Relaxed structures: MoWN2

Biaxial strain was applied to MoWN2 in the (10-10) plane. Positive strain is tensile. The atoms and the rest of the lattice relaxed, so that the only stress is the imposed one.

MoWN2 (P-6m2), +0.8% biaxial strain in the (10-10) plane, relaxed in PBEsol (VASP):
{"group": "Amm2", "cell": {"a": 11.506, "b": 2.871, "c": 4.908}, "sites": [["Mo", "4c", 0.1233, 0, 0.0002], ["N", "2a", 0, 0, 0.3347], ["N", "2b", 0.5, 0, 0.3329], ["N", "4c", 0.2544, 0, 0.3336], ["W", "4c", 0.3742, 0, 0.9991]]}

MoWN2 (P-6m2), +1.6% biaxial strain in the (10-10) plane, relaxed in PBEsol (VASP):
{"group": "Amm2", "cell": {"a": 11.597, "b": 2.894, "c": 4.883}, "sites": [["Mo", "4c", 0.3768, 0, 0.9993], ["N", "2a", 0, 0, 0.6679], ["N", "2b", 0.5, 0, 0.6635], ["N", "4c", 0.2448, 0, 0.6664], ["W", "4c", 0.1257, 0, 0.0019]]}

MoWN2 (P-6m2), +2.4% biaxial strain in the (10-10) plane, relaxed in PBEsol (VASP):
{"group": "Amm2", "cell": {"a": 11.689, "b": 2.917, "c": 4.86}, "sites": [["Mo", "4c", 0.123, 0, 0.0018], ["N", "2a", 0, 0, 0.339], ["N", "2b", 0.5, 0, 0.3306], ["N", "4c", 0.2562, 0, 0.3333], ["W", "4c", 0.3745, 0, 0.9967]]}

MoWN2 (P-6m2), +2.4% biaxial strain in the (10-10) plane, other dimensions held, relaxed in PBEsol (VASP):
{"group": "Amm2", "cell": {"a": 11.689, "b": 2.917, "c": 4.934}, "sites": [["Mo", "4c", 0.1226, 0, 0.0022], ["N", "2a", 0, 0, 0.3382], ["N", "2b", 0.5, 0, 0.3307], ["N", "4c", 0.2573, 0, 0.3328], ["W", "4c", 0.3746, 0, 0.9972]]}
